Computed properties of LiHg2TlSe3S (Cm)

LiHg2TlSe3S was modelled from LiHg2TlS4 (I-42m) by replacing 75% of the S by Se in an ordered pattern.

We optimised the atoms and lattice with plane-wave r2SCAN in our DFT code, keeping the symmetry. We then ran the hybrid HSE06 (VASP) on the result. For comparison we relaxed it with PBEsol (our DFT code).

Computing times, on virtual CPUs of a shared AMD EPYC server
Method | k-points | One run
r2SCAN (our DFT code) | 6×6×6 | 3.1 min on 1 CPU
PBEsol (our DFT code) | 6×6×6 | 2.4 min on 1 CPU
HSE06 (VASP) | 3×3×3 | not given
One run is the wall time to compute the 8-atom cell from scratch, at fixed geometry with those k-points, plus any analysis of its bands, orbitals and charges, which differs between methods.

Spin-orbit coupling is left out of the properties listed below, though the crystal holds Hg and Tl. The formation energy's elemental references include the S8 molecule.

{"space_group": "Cm (No. 8)", "abc_angstrom": [8.553, 8.526, 7.379], "angles": [90, 125.21, 90], "sites": [["Li", "2a", 0.976, 0, 0.9836], ["Se", "2a", 0.121, 0, 0.7609], ["Se", "4b", 0.1247, 0.2371, 0.2417], ["S", "2a", 0.6301, 0, 0.7564], ["Hg", "4b", 0.0096, 0.256, 0.5068], ["Tl", "2a", 0.5043, 0, 0.0021]]}

At 0 K, r2SCAN finds no imaginary vibration at the zone centre.

Property | Method and value
Band gap (eV) | r2SCAN gives 0.45, HSE06 gives 0.93, PBEsol gives 0.12
Formation energy (eV/atom) | r2SCAN gives −0.499, PBEsol gives −0.406
Volume per atom (Å³) | r2SCAN gives 27.48, PBEsol gives 26.84
Bulk modulus (GPa) | PBEsol gives 39
Harmonic-mean electron mass (m_e) | r2SCAN gives 0.076
Harmonic-mean hole mass (m_e) | r2SCAN gives 0.20

In r2SCAN the gap is direct; the valence edge is mainly Se p.